Trigonal SnPt4SSe9 from first principles

SnPt4SSe9 was derived from VPt4SSe9 (P3m1; itself made from PtSe2 by substitution) by replacing V by Nb, then replacing Nb by Sn.

r2SCAN+rVV10: meta-GGA DFT (VASP), gave the structure
rev-vdW-DF2: plane-wave DFT (VASP), relaxed for itself

Computing times, on virtual CPUs of a shared Intel Xeon server
Method | k-points | One run
r2SCAN+rVV10 (VASP) | 9×9×1 | 3.3 min on 16 CPUs
rev-vdW-DF2 (VASP) | 9×9×1 | 3.4 min on 8 CPUs
TASK (VASP) | 9×9×1 | 7.2 min on 6 CPUs
HSE06 (VASP) | 8×8×1 | 21 min on 16 CPUs
One run is the wall time to compute the 15-atom cell from scratch, at fixed geometry with those k-points, plus any analysis of its bands, orbitals and charges, which differs between methods. HSE06 (VASP) takes its exact exchange from every second k-point along each axis.

The formation energy's elemental references include the S8 molecule.

Trigonal, P3m1 (No. 156), with a = 3.735 Å, c = 27.316 Å
S 1a (0, 0, 0.1421)
Sn 1b (1/3, 2/3, 0.1953)
Se 1c (2/3, 1/3, 0.0369), 1a (0, 0, 0.3642), 1c (2/3, 1/3, 0.2541), 1a (0, 0, 0.5573), 1c (2/3, 1/3, 0.4593), 1a (0, 0, 0.7492), 1c (2/3, 1/3, 0.6524), 1a (0, 0, 0.9419), 1c (2/3, 1/3, 0.8443)
Pt 1b (1/3, 2/3, 0.9892), 1b (1/3, 2/3, 0.4120), 1b (1/3, 2/3, 0.6049), 1b (1/3, 2/3, 0.7967)

Sn has 3 S at 2.60 and 3 Se at 2.69 Å; Pt has 6 Se at 2.51 to 2.52 Å.

Property | r2SCAN+rVV10 | rev-vdW-DF2
Formation energy (eV/atom) | −0.456 | −0.383
Volume per atom (Å³) | 22.00 | 21.48

It has no band gap in r2SCAN+rVV10. It has none in HSE06 either. The tight-binding model GFN1-xTB disagrees on the volume per atom, giving 18.42 Å³.